Relaxed structures: GeSi4

One point defect at a time was put into GeSi4: Si vacancy (site 2 of 5); Si interstitial. The perfect cell has 30 atoms. Its lattice was held, and the atoms relaxed.

GeSi4 (Cm), relaxed in PBEsol (GPAW):
{"group": "Cm", "cell": {"a": 6.717, "b": 19.397, "c": 3.885, "beta": 125.32}, "sites": [["Ge", "4b", 0.0002, 0.1009, 0.5003], ["Si", "2a", 0.0006, 0.5, 0.5006], ["Si", "2a", 0.2452, 0.5, 0.2451], ["Si", "4b", 0.2454, 0.298, 0.2454], ["Si", "4b", 0.2565, 0.1, 0.2565], ["Si", "4b", 0.5, 0.2, 0.5]]}

A neutral Si vacancy (site 2 of 5) in GeSi4 (Cm), 30-atom cell, relaxed in PBEsol (GPAW):
29
Lattice="3.886 0 5.4812 -7.7689 0 5.4791 1.943 -9.6983 2.7406" pbc="T T T"
Si -0.033 -1.908 1.339
Si -0.037 -3.844 2.724
Si -0.015 0 2.73
Si -3.855 0 2.759
Si 2.154 0 3.677
Si 1.91 -7.79 4.079
Si 1.914 -3.932 4.068
Si -1.938 0 4.145
Si -1.963 -3.879 4.155
Ge 1.968 -1.874 5.317
Si 1.906 -5.855 5.464
Si -1.915 -5.847 5.476
Ge -5.775 -1.82 5.492
Ge -2.019 -1.899 5.618
Si 3.857 -5.766 6.809
Si 0.05 -1.897 6.843
Si -3.843 -5.798 6.881
Si -0.02 -5.819 6.896
Si -3.921 -1.621 7.203
Ge 3.911 -7.824 8.058
Ge -3.832 -7.878 8.233
Si 0.028 -3.851 8.216
Si -3.867 -3.816 8.255
Ge -0.076 -7.799 8.358
Si -2.112 0 9.282
Si 1.993 -7.801 9.583
Si -1.9 -3.9 9.622
Si -1.978 -8.077 9.944
Si -1.924 -5.883 10.995

A neutral Si interstitial in GeSi4 (Cm), 30-atom cell, relaxed in PBEsol (GPAW):
31
Lattice="3.886 0 5.4812 -7.7689 0 5.4791 1.943 -9.6983 2.7406" pbc="T T T"
Si -0.072 0 0.051
Si -0.001 -2.057 1.457
Si -0.106 0 2.682
Si 0.005 -3.973 2.803
Si 1.863 0 3.993
Si -1.952 -3.929 4.099
Si 1.978 -3.93 4.054
Si -1.969 0 4.097
Si 1.942 -7.641 4.198
Si -1.936 -5.819 5.489
Si 1.948 -5.725 5.544
Ge -5.796 -1.994 5.484
Ge -1.935 -1.963 5.477
Ge 1.91 -1.993 5.465
Si -3.877 -5.759 6.805
Si -0.009 -5.769 6.84
Si 3.921 -5.768 6.795
Si -3.856 -1.943 6.906
Si -0.004 -1.949 6.897
Ge -3.853 -7.704 8.224
Ge 0.008 -7.736 8.218
Ge 3.853 -7.705 8.206
Si -3.862 -3.883 8.211
Si 0.007 -3.879 8.23
Si -3.879 0 8.217
Si 0.052 0 8.178
Si -1.934 -3.939 9.545
Si -1.888 0 9.526
Si -1.913 -7.755 9.647
Si 1.939 -7.749 9.638
Si -1.919 -5.815 10.952
